Relaxed structures: GeSiN2O

Biaxial strain was applied to GeSiN2O in the (100) plane. Positive strain is tensile. Indices refer to the conventional cell of the ordered crystal (Cc). The atoms and the rest of the lattice relaxed, so that the only stress is the imposed one.

GeSiN2O (Cc), +0.5% biaxial strain in the (100) plane, relaxed in PBE (VASP):
{"group": "Cc", "cell": {"a": 9.193, "b": 5.716, "c": 5.055, "beta": 90.74}, "sites": [["Ge", "4a", 0.179, 0.156, 0.2241], ["N", "4a", 0.2164, 0.1356, 0.8686], ["N", "4a", 0.2858, 0.3867, 0.3941], ["O", "4a", 0.4939, 0.2773, 0.7907], ["Si", "4a", 0.3249, 0.3523, 0.7298]]}

GeSiN2O (Cc), +1% biaxial strain in the (100) plane, relaxed in PBE (VASP):
{"group": "Cc", "cell": {"a": 9.173, "b": 5.745, "c": 5.08, "beta": 90.76}, "sites": [["Ge", "4a", 0.1799, 0.1547, 0.2241], ["N", "4a", 0.2177, 0.1352, 0.8697], ["N", "4a", 0.2842, 0.3873, 0.3951], ["O", "4a", 0.494, 0.281, 0.7886], ["Si", "4a", 0.3241, 0.3536, 0.7298]]}

GeSiN2O (Cc), +1.5% biaxial strain in the (100) plane, relaxed in PBE (VASP):
{"group": "Cc", "cell": {"a": 9.153, "b": 5.773, "c": 5.106, "beta": 90.79}, "sites": [["Ge", "4a", 0.1809, 0.1534, 0.2241], ["N", "4a", 0.2191, 0.1348, 0.8708], ["N", "4a", 0.2827, 0.3878, 0.3961], ["O", "4a", 0.4941, 0.2847, 0.7864], ["Si", "4a", 0.3233, 0.3548, 0.7298]]}

GeSiN2O (Cc), +1.5% biaxial strain in the (100) plane, other dimensions held, relaxed in PBE (VASP):
{"group": "Cc", "cell": {"a": 9.211, "b": 5.773, "c": 5.106, "beta": 90.72}, "sites": [["Ge", "4a", 0.1805, 0.1535, 0.2245], ["N", "4a", 0.22, 0.1344, 0.8715], ["N", "4a", 0.282, 0.3879, 0.3965], ["O", "4a", 0.494, 0.2873, 0.7848], ["Si", "4a", 0.3235, 0.3548, 0.73]]}
